Relaxed structures: Au2SbAsO8

In Au2SbAsO8, every Sb atom was replaced by P or Bi. Each began in the structure of Au2SbAsO8, and the atoms and the lattice relaxed within its symmetry.

Au2SbAsO8 (C2), relaxed in PBE (Quantum ESPRESSO) (doubtful):
{"group": "C2", "cell": {"a": 8.233, "b": 6.885, "c": 7.614, "beta": 96.57}, "sites": [["As", "2b", 0, 0.9553, 0.5], ["Au", "4c", 0.2448, 0.2511, 0.74], ["O", "4c", 0.019, 0.2091, 0.8009], ["O", "4c", 0.0233, 0.8051, 0.3162], ["O", "4c", 0.1891, 0.0744, 0.5309], ["O", "4c", 0.2096, 0.9133, 0.0425], ["Sb", "2a", 0, 0.0388, 0]]}

Au2BiAsO8 (C2), held on the lattice of Au2SbAsO8, relaxed in PBE (Quantum ESPRESSO) (doubtful):
{"group": "C2", "cell": {"a": 8.24, "b": 6.864, "c": 7.627, "beta": 96.52}, "sites": [["As", "2b", 0, 0.9539, 0.5], ["Au", "4c", 0.2409, 0.2529, 0.7334], ["Bi", "2a", 0, 0.0374, 0], ["O", "4c", 0.0134, 0.2158, 0.7831], ["O", "4c", 0.0236, 0.8029, 0.3159], ["O", "4c", 0.1912, 0.0685, 0.5292], ["O", "4c", 0.2273, 0.9143, 0.0501]]}
